La2YTaO7 (Cmmm)

This crystal was built from La2LuTaO7 (Cmmm; itself made from La3TaO7 by substitution) by replacing Lu by Y.

Method
VASP relaxed the cell in PBE, with PBE PAW potentials (O, Y_sv, La, Ta_pv), a 520 eV cutoff, Gaussian smearing of 0.02 eV. That geometry also served for the hybrid HSE06 (VASP). A copy was also relaxed with the machine-learned potential MACE-MPA-0.

Computing times, on virtual CPUs of a shared server
Method | k-points | One run
PBE (VASP) | 4×4×6 | 3.8 min on 1 CPU
r2SCAN (VASP) | 4×4×6 | 5.6 min on 2 CPUs
HSE06 (VASP) | 2×2×3 | 7.5 min on 2 CPUs
MACE-MPA-0 | n/a | under 1 s on 1 CPU
One run is the wall time to compute the 11-atom cell from scratch, at fixed geometry with those k-points, plus any analysis of its bands, orbitals and charges, which differs between methods.

A machine-learned potential finds that this structure, once disturbed, distorts and gains at least 39 meV per atom.

Structure
{"space_group": "Cmmm (No. 65)", "abc_angstrom": [7.576, 11.066, 3.928], "angles": [90, 90, 90], "sites": [["O", "2c", 0, 0.5, 0.5], ["O", "8p", 0.3035, 0.1226, 0], ["O", "4j", 0, 0.1235, 0.5], ["La", "4f", 0.25, 0.25, 0.5], ["Y", "2a", 0, 0, 0], ["Ta", "2b", 0, 0.5, 0]]}

Stability
At 0 K, MACE-MPA-0 finds it unstable, with imaginary vibration at the zone centre (down to 112i cm⁻¹).

Properties
Property | Method and value
Band gap (eV) | PBE gives 3.30, HSE06 gives 4.65
Formation energy (eV/atom) | PBE gives −3.334, MACE-MPA-0 gives −3.494
Volume per atom (Å³) | PBE gives 14.97, MACE-MPA-0 gives 15.03
Bulk modulus (GPa) | MACE-MPA-0 gives 140
Harmonic-mean hole mass (m_e) | PBE gives 2.12

In PBE the gap is indirect; the valence edge is mainly O p; the conduction edge is mainly Ta d.